Computed properties of Pt3CuAl4 (R3)

This crystal was built from Pt3NiAl4 (R3; itself made from PtAl by substitution) by replacing Ni by Cu.

How was it computed?
We optimised the atoms and lattice with plane-wave PBE in GPAW, keeping the symmetry. For comparison we relaxed it with the machine-learned potential MACE-MPA-0 and LDA (VASP).

Computing times, on virtual CPUs of a shared server
Method | k-points | One run
PBE (GPAW) | 7×7×7 | 2.1 min on 4 CPUs
LDA (VASP) | 7×7×7 | not given
TPSS (VASP) | 7×7×7 | not given
MACE-MPA-0 | n/a | under 1 s on 1 CPU
One run is the wall time to compute the 8-atom cell from scratch, at fixed geometry with those k-points, plus any analysis of its bands, orbitals and charges, which differs between methods.

The density of states is a broadened average over interpolated bands, and can be 20% or more from the value at the Fermi level itself.

Where are the atoms?
data_Pt3CuAl4
_symmetry_space_group_name_H-M 'R3'
_symmetry_Int_Tables_number 146
_cell_length_a 6.918
_cell_length_b 6.918
_cell_length_c 8.491
_cell_angle_alpha 90
_cell_angle_beta 90
_cell_angle_gamma 120
loop_
_atom_site_label
_atom_site_fract_x
_atom_site_fract_y
_atom_site_fract_z
Al1 0.0386 0.2702 0.1149
Al2 0 0 0.6554
Cu1 0 0 0.3475
Pt1 0.6302 0.0582 0.2174

What does the calculation predict?
Formation energy (eV/atom): PBE gives −0.834, MACE-MPA-0 gives −0.872, LDA gives −0.882
Volume per atom (Å³): PBE gives 14.66, MACE-MPA-0 gives 14.42, LDA gives 13.94
Bulk modulus (GPa): MACE-MPA-0 gives 173
Density of states at E_F (states/eV per atom): PBE gives 0.24, LDA gives 0.24

It has no band gap in PBE. Local-orbital vdW-DF2 in the program SIESTA disagrees on the volume per atom, giving 15.85 Å³.

What is known of its stability?
At 0 K, MACE-MPA-0 finds no imaginary vibration in a supercell of 64 atoms.